MoAl2 (Cmcm)

The starting structure is a calculated one from the Alexandria database (agm003203398).

Method
r2SCAN: meta-GGA DFT (our DFT code), gave the structure
PBEsol: plane-wave DFT (our DFT code), relaxed for itself

Computing times, on virtual CPUs of a shared AMD EPYC server
Method | k-points | One run
r2SCAN (our DFT code) | 11×11×11 | 59 s on 1 CPU
PBEsol (our DFT code) | 11×11×11 | 28 s on 1 CPU
LAK (VASP) | 11×11×11 | not given
TM (VASP) | 11×11×11 | not given
HSE06 (our DFT code) | 9×9×9 | 38 s on 6 CPUs
HSEsol (our DFT code) | 9×9×9 | 39 s on 6 CPUs
PBEsol+DMFT (w2dynamics) | 10×10×10 | not given
One run is the wall time to compute the 6-atom cell from scratch, at fixed geometry with those k-points, plus any analysis of its bands, orbitals and charges, which differs between methods. DMFT's k-points and times are for primitive cells, which can have fewer atoms, and one run covers its bands and all the iterations of its loop.

The plasma energy is the unscreened one, from the bands' slopes on the Fermi surface, which was sampled on a fine grid of its own, and not on the k-mesh. It is not the plasmon's energy, which is shifted by transitions between bands. Among metals that have been measured, Drude fits to optical data mostly come within 10% of such values for simple and noble metals. They are up to about 40% lower for transition metals and their compounds, and lower still for strongly correlated ones. The mean over directions is a root mean square. The product ρλ of resistivity and mean free path follows from the Fermi surface alone, which was sampled on a fine grid of its own, and not on the k-mesh. It assumes one mean free path λ for all electrons, and gives neither ρ nor λ by itself. The smaller it is, the less resistivity a thin film's or wire's surfaces add. As a guide to real films it is rough: among metals that have been measured, fits to resistivity against thickness match it for some, and are larger for most, at times tenfold. The mean over directions is a harmonic one.

Structure
The crystal is orthorhombic, Cmcm (No. 63), with a = 3.689 Å, b = 13.289 Å, c = 3.676 Å. Its sites are Al 4c (0, 0.5707, 1/4), 4c (0, 0.2524, 1/4); Mo 4c (0, 0.0964, 3/4).

Properties
Property | Method and value
Formation energy (eV/atom) | r2SCAN gives −0.329, PBEsol gives −0.276
Volume per atom (Å³) | r2SCAN gives 15.02, PBEsol gives 14.90
Drude plasma energy (mean over directions), in eV | r2SCAN gives 1.94, PBEsol gives 1.95
Resistivity times mean free path, ρλ (mean over directions), in 10⁻¹⁶ Ω m² | r2SCAN gives 37.3, PBEsol gives 34.7

It has no band gap in r2SCAN, and the states at the Fermi level are mainly Mo d. It has none in HSE06 or HSEsol either. With a finer grid through the Fermi surface, r2SCAN gives a Drude plasma energy (mean over directions) of 1.88 eV and a resistivity times mean free path, ρλ (mean over directions) of 40.4 × 10⁻¹⁶ Ω m². The machine-learned potential SevenNet-l3i5 has no result, as it relaxes the parent to another structure. The force field EAM has no result, as it relaxes the parent to another structure. Dynamical mean-field theory (PBEsol+DMFT in w2dynamics; U = 3.2 eV and J = 0.53 eV on Mo d) describes the paramagnet at 600 K. Such results depend on U and J. The paramagnet is a Fermi liquid. It has a mass enhancement of 1.1 and no large unscreened d moment.

Stability
At 0 K, r2SCAN finds no imaginary vibration in a supercell of 384 atoms.